Relaxed structures: Zn2SnPbSb4

Hydrostatic pressure was applied to Zn2SnPbSb4. The atoms and the lattice relaxed at each pressure.

Zn2SnPbSb4 (I-4), relaxed in optPBE-vdW (VASP):
{"group": "I-4", "cell": {"a": 6.454, "c": 13.04}, "sites": [["Pb", "2d", 0, 0.5, 0.75], ["Sb", "8g", 0.218, 0.7437, 0.1226], ["Sn", "2b", 0, 0, 0.5], ["Zn", "2a", 0, 0, 0], ["Zn", "2c", 0, 0.5, 0.25]]}

Zn2SnPbSb4 (I-4), relaxed in r2SCAN+SOC (our DFT code):
{"group": "I-4", "cell": {"a": 6.348, "c": 12.798}, "sites": [["Pb", "2d", 0, 0.5, 0.75], ["Sb", "8g", 0.2184, 0.7442, 0.1228], ["Sn", "2b", 0, 0, 0.5], ["Zn", "2a", 0, 0, 0], ["Zn", "2c", 0, 0.5, 0.25]]}

Zn2SnPbSb4 (I-4), relaxed in LDA (SIESTA):
{"group": "I-4", "cell": {"a": 6.285, "c": 12.73}, "sites": [["Pb", "2d", 0, 0.5, 0.75], ["Sb", "8g", 0.2165, 0.744, 0.1226], ["Sn", "2b", 0, 0, 0.5], ["Zn", "2a", 0, 0, 0], ["Zn", "2c", 0, 0.5, 0.25]]}

Zn2SnPbSb4 (I-4), at 1.5 GPa, relaxed in r2SCAN (our DFT code):
{"group": "I-4", "cell": {"a": 6.284, "c": 12.673}, "sites": [["Pb", "2d", 0, 0.5, 0.75], ["Sb", "8g", 0.2174, 0.7441, 0.1227], ["Sn", "2b", 0, 0, 0.5], ["Zn", "2a", 0, 0, 0], ["Zn", "2c", 0, 0.5, 0.25]]}

Zn2SnPbSb4 (I-4), at 1.5 GPa, relaxed in PBEsol (our DFT code):
{"group": "I-4", "cell": {"a": 6.242, "c": 12.614}, "sites": [["Pb", "2d", 0, 0.5, 0.75], ["Sb", "8g", 0.2154, 0.7441, 0.1227], ["Sn", "2b", 0, 0, 0.5], ["Zn", "2a", 0, 0, 0], ["Zn", "2c", 0, 0.5, 0.25]]}

Zn2SnPbSb4 (I-4), at 1.5 GPa, relaxed in optPBE-vdW (VASP):
{"group": "I-4", "cell": {"a": 6.374, "c": 12.886}, "sites": [["Pb", "2d", 0, 0.5, 0.75], ["Sb", "8g", 0.2169, 0.7439, 0.1226], ["Sn", "2b", 0, 0, 0.5], ["Zn", "2a", 0, 0, 0], ["Zn", "2c", 0, 0.5, 0.25]]}

Zn2SnPbSb4 (I-4), at 1.5 GPa, relaxed in HSE06 (our DFT code):
{"group": "I-4", "cell": {"a": 6.293, "c": 12.68}, "sites": [["Pb", "2d", 0, 0.5, 0.75], ["Sb", "8g", 0.2215, 0.7446, 0.1229], ["Sn", "2b", 0, 0, 0.5], ["Zn", "2a", 0, 0, 0], ["Zn", "2c", 0, 0.5, 0.25]]}

Zn2SnPbSb4 (I-4), at 1.5 GPa, relaxed in LDA (SIESTA):
{"group": "I-4", "cell": {"a": 6.224, "c": 12.611}, "sites": [["Pb", "2d", 0, 0.5, 0.75], ["Sb", "8g", 0.2158, 0.7441, 0.1226], ["Sn", "2b", 0, 0, 0.5], ["Zn", "2a", 0, 0, 0], ["Zn", "2c", 0, 0.5, 0.25]]}

Zn2SnPbSb4 (I-4), at 3 GPa, relaxed in r2SCAN (our DFT code):
{"group": "I-4", "cell": {"a": 6.227, "c": 12.56}, "sites": [["Pb", "2d", 0, 0.5, 0.75], ["Sb", "8g", 0.2167, 0.7442, 0.1227], ["Sn", "2b", 0, 0, 0.5], ["Zn", "2a", 0, 0, 0], ["Zn", "2c", 0, 0.5, 0.25]]}

Zn2SnPbSb4 (I-4), at 3 GPa, relaxed in PBEsol (our DFT code):
{"group": "I-4", "cell": {"a": 6.185, "c": 12.504}, "sites": [["Pb", "2d", 0, 0.5, 0.75], ["Sb", "8g", 0.2147, 0.7442, 0.1227], ["Sn", "2b", 0, 0, 0.5], ["Zn", "2a", 0, 0, 0], ["Zn", "2c", 0, 0.5, 0.25]]}

Zn2SnPbSb4 (I-4), at 3 GPa, relaxed in optPBE-vdW (VASP):
{"group": "I-4", "cell": {"a": 6.308, "c": 12.753}, "sites": [["Pb", "2d", 0, 0.5, 0.75], ["Sb", "8g", 0.2161, 0.744, 0.1227], ["Sn", "2b", 0, 0, 0.5], ["Zn", "2a", 0, 0, 0], ["Zn", "2c", 0, 0.5, 0.25]]}

Zn2SnPbSb4 (I-4), at 3 GPa, relaxed in HSE06 (our DFT code):
{"group": "I-4", "cell": {"a": 6.235, "c": 12.565}, "sites": [["Pb", "2d", 0, 0.5, 0.75], ["Sb", "8g", 0.2205, 0.7447, 0.1229], ["Sn", "2b", 0, 0, 0.5], ["Zn", "2a", 0, 0, 0], ["Zn", "2c", 0, 0.5, 0.25]]}

Zn2SnPbSb4 (I-4), at 3 GPa, relaxed in LDA (SIESTA):
{"group": "I-4", "cell": {"a": 6.17, "c": 12.507}, "sites": [["Pb", "2d", 0, 0.5, 0.75], ["Sb", "8g", 0.2152, 0.7441, 0.1227], ["Sn", "2b", 0, 0, 0.5], ["Zn", "2a", 0, 0, 0], ["Zn", "2c", 0, 0.5, 0.25]]}

Zn2SnPbSb4 (I-4), at 6 GPa, relaxed in r2SCAN (our DFT code):
{"group": "I-4", "cell": {"a": 6.132, "c": 12.369}, "sites": [["Pb", "2d", 0, 0.5, 0.75], ["Sb", "8g", 0.2155, 0.7444, 0.1228], ["Sn", "2b", 0, 0, 0.5], ["Zn", "2a", 0, 0, 0], ["Zn", "2c", 0, 0.5, 0.25]]}

Zn2SnPbSb4 (I-4), at 6 GPa, relaxed in PBEsol (our DFT code):
{"group": "I-4", "cell": {"a": 6.089, "c": 12.321}, "sites": [["Pb", "2d", 0, 0.5, 0.75], ["Sb", "8g", 0.2136, 0.7443, 0.1227], ["Sn", "2b", 0, 0, 0.5], ["Zn", "2a", 0, 0, 0], ["Zn", "2c", 0, 0.5, 0.25]]}

Zn2SnPbSb4 (I-4), at 6 GPa, relaxed in optPBE-vdW (VASP):
{"group": "I-4", "cell": {"a": 6.197, "c": 12.537}, "sites": [["Pb", "2d", 0, 0.5, 0.75], ["Sb", "8g", 0.2148, 0.7442, 0.1227], ["Sn", "2b", 0, 0, 0.5], ["Zn", "2a", 0, 0, 0], ["Zn", "2c", 0, 0.5, 0.25]]}

Zn2SnPbSb4 (I-4), at 6 GPa, relaxed in r2SCAN+SOC (our DFT code):
{"group": "I-4", "cell": {"a": 6.129, "c": 12.361}, "sites": [["Pb", "2d", 0, 0.5, 0.75], ["Sb", "8g", 0.2157, 0.7447, 0.1229], ["Sn", "2b", 0, 0, 0.5], ["Zn", "2a", 0, 0, 0], ["Zn", "2c", 0, 0.5, 0.25]]}

Zn2SnPbSb4 (I-4), at 6 GPa, relaxed in HSE06 (our DFT code):
{"group": "I-4", "cell": {"a": 6.139, "c": 12.373}, "sites": [["Pb", "2d", 0, 0.5, 0.75], ["Sb", "8g", 0.2191, 0.7448, 0.1229], ["Sn", "2b", 0, 0, 0.5], ["Zn", "2a", 0, 0, 0], ["Zn", "2c", 0, 0.5, 0.25]]}

Zn2SnPbSb4 (I-4), at 6 GPa, relaxed in LDA (SIESTA):
{"group": "I-4", "cell": {"a": 6.08, "c": 12.33}, "sites": [["Pb", "2d", 0, 0.5, 0.75], ["Sb", "8g", 0.2143, 0.7442, 0.1227], ["Sn", "2b", 0, 0, 0.5], ["Zn", "2a", 0, 0, 0], ["Zn", "2c", 0, 0.5, 0.25]]}
